Crystal record: ScAgNiGa (P-3m1)

This crystal was modelled from ScPtNiGa (P63mc) by replacing Pt by Ag, then relaxing it anew from a structure of space group P-3m1.

Method
Structure relaxed by r2SCAN in the program VASP. Also run on that structure: the hybrid HSE06 (VASP). Relaxed separately: PBEsol (VASP) and the machine-learned potential PET-OMat-S.

Computing times, on virtual CPUs of a shared Intel Xeon server
Method | k-points | One run
r2SCAN (VASP) | 10×10×4 | not given
r2SCAN (GPAW) | 10×10×4 | 4 min on 6 CPUs
PBEsol (VASP) | 10×10×4 | not given
revTPSS (VASP) | 10×10×4 | not given
TM (VASP) | 10×10×4 | not given
HSE06 (VASP) | 8×8×4 | not given
PET-OMat-S | n/a | under 1 s on 1 CPU
One run is the wall time to compute the 8-atom cell from scratch, at fixed geometry with those k-points, plus any analysis of its bands, orbitals and charges, which differs between methods. HSE06 (VASP) takes its exact exchange from every second k-point along each axis.

The properties listed below are for a state with no moment on Ni. HSE06 tends to make a metal's bands too wide and its moments too large, so a GGA is often nearer to measurement. The density of states is a broadened average over interpolated bands, and can be 20% or more from the value at the Fermi level itself.

Structure
The crystal is trigonal (P-3m1). Its primitive cell in fractional coordinates:
a, b, c = 4.239, 4.239, 8.463 Å; α, β, γ = 90°, 90°, 120°
Sc 0.3333 0.6667 0.2212
Sc 0.6667 0.3333 0.7788
Ni 0.3333 0.6667 0.9251
Ni 0.6667 0.3333 0.0749
Ga 0 0 0
Ga 0 0 0.5
Ag 0.3333 0.6667 0.5993
Ag 0.6667 0.3333 0.4007

Stability
At 0 K, PET-OMat-S finds no imaginary vibration in a supercell of 32 atoms. In r2SCAN another structure, of space group P63mc, lies 6 meV/atom lower.

Properties
Property | Method and value
Formation energy (eV/atom) | r2SCAN gives −0.410, PBEsol gives −0.434, PET-OMat-S gives −0.398
Volume per atom (Å³) | r2SCAN gives 16.46, PBEsol gives 16.08, PET-OMat-S gives 16.81
Bulk modulus (GPa) | PET-OMat-S gives 101
Density of states at E_F (states/eV per atom) | r2SCAN gives 0.50, HSE06 gives 0.35, PBEsol gives 0.54

It has no band gap in r2SCAN. It has none in HSE06 either.